Relaxed structures: CdMnSeTe

A uniaxial stress strained CdMnSeTe along [100]. Positive strain is tensile. Indices refer to the conventional cell of the ordered crystal (Cm). The atoms and the rest of the lattice relaxed, so that the only stress is the imposed one.

CdMnSeTe (Cm), -1.5% uniaxial strain along [100], spin-polarized, relaxed in PBEsol:
{"group": "Cm", "cell": {"a": 7.285, "b": 4.377, "c": 7.516, "beta": 108.17}, "sites": [["Cd", "2a", 0.0023, 0.5, 0.5104], ["Mn", "2a", 0.4924, 0.5, 0.9838], ["Se", "2a", 0.3828, 0.5, 0.638], ["Te", "2a", 0.3725, 0, 0.1178]]}

CdMnSeTe (Cm), -0.75% uniaxial strain along [100], spin-polarized, relaxed in PBEsol:
{"group": "Cm", "cell": {"a": 7.342, "b": 4.362, "c": 7.522, "beta": 108.63}, "sites": [["Cd", "2a", 0.0027, 0.5, 0.5109], ["Mn", "2a", 0.4934, 0.5, 0.9842], ["Se", "2a", 0.3818, 0.5, 0.6377], ["Te", "2a", 0.372, 0, 0.1173]]}

CdMnSeTe (Cm), +0.75% uniaxial strain along [100], spin-polarized, relaxed in PBEsol:
{"group": "Cm", "cell": {"a": 7.453, "b": 4.334, "c": 7.529, "beta": 109.43}, "sites": [["Cd", "2a", 0.0035, 0.5, 0.5117], ["Mn", "2a", 0.4954, 0.5, 0.9849], ["Se", "2a", 0.3799, 0.5, 0.637], ["Te", "2a", 0.3711, 0, 0.1164]]}

CdMnSeTe (Cm), +1.5% uniaxial strain along [100], spin-polarized, relaxed in PBEsol:
{"group": "Cm", "cell": {"a": 7.509, "b": 4.321, "c": 7.532, "beta": 109.82}, "sites": [["Cd", "2a", 0.004, 0.5, 0.5121], ["Mn", "2a", 0.4963, 0.5, 0.9854], ["Se", "2a", 0.3791, 0.5, 0.6366], ["Te", "2a", 0.3707, 0, 0.1159]]}

CdMnSeTe (Cm), +1.5% uniaxial strain along [100], other dimensions held, spin-polarized, relaxed in PBEsol:
{"group": "Cm", "cell": {"a": 7.509, "b": 4.348, "c": 7.538, "beta": 109.3}, "sites": [["Cd", "2a", 0.0044, 0.5, 0.5121], ["Mn", "2a", 0.4958, 0.5, 0.9852], ["Se", "2a", 0.3795, 0.5, 0.6367], ["Te", "2a", 0.3703, 0, 0.116]]}
